Relaxed structures: MgGeN2

In MgGeN2, a fraction x of the Ge atoms was replaced by Si. Every composition used one cell of 16 atoms with 4 of these sites, and the atoms and the lattice relaxed.

Mg4SiGe3N8 (P1), relaxed in PBEsol (VASP):
16
Lattice="-5.4418 -0.0036 0 -0.0044 -6.5848 -0.004 0 0.0032 5.1263" pbc="T T T"
Ge -3.126 -2.442 0.039
Si -0.398 -0.825 0.035
N -0.32 -0.69 1.784
N -3.057 -2.58 1.896
N -3.264 -5.655 2.086
N -0.538 -4.231 2.094
Ge -5.054 -5.78 2.594
Ge -2.332 -4.122 2.603
Mg -5.003 -2.453 2.56
Mg -2.232 -0.816 2.561
N -5.163 -5.957 4.455
N -2.428 -4 4.46
N -4.931 -2.263 4.665
N -2.087 -0.96 4.657
Mg -3.183 -5.806 5.118
Mg -0.455 -4.099 5.114

Mg4Si3GeN8 (P1), relaxed in PBEsol (VASP):
16
Lattice="-5.3305 -0.0027 -0.0017 -0.0033 -6.5092 -0.0052 0.0016 0.0041 5.0369" pbc="T T T"
Ge -3.043 -2.434 0.042
Si -0.373 -0.798 0.036
N -0.243 -0.613 1.777
N -2.924 -2.613 1.891
N -3.255 -5.485 2.084
N -0.587 -4.282 2.096
Si -4.949 -5.693 2.545
Mg -4.91 -2.459 2.5
Mg -2.197 -0.764 2.503
Si -2.284 -4.088 2.562
N -5.045 -5.896 4.287
N -2.367 -3.951 4.301
N -4.842 -2.263 4.61
N -2.058 -0.923 4.602
Mg -3.127 -5.706 5.026
Mg -0.45 -4.09 5.02
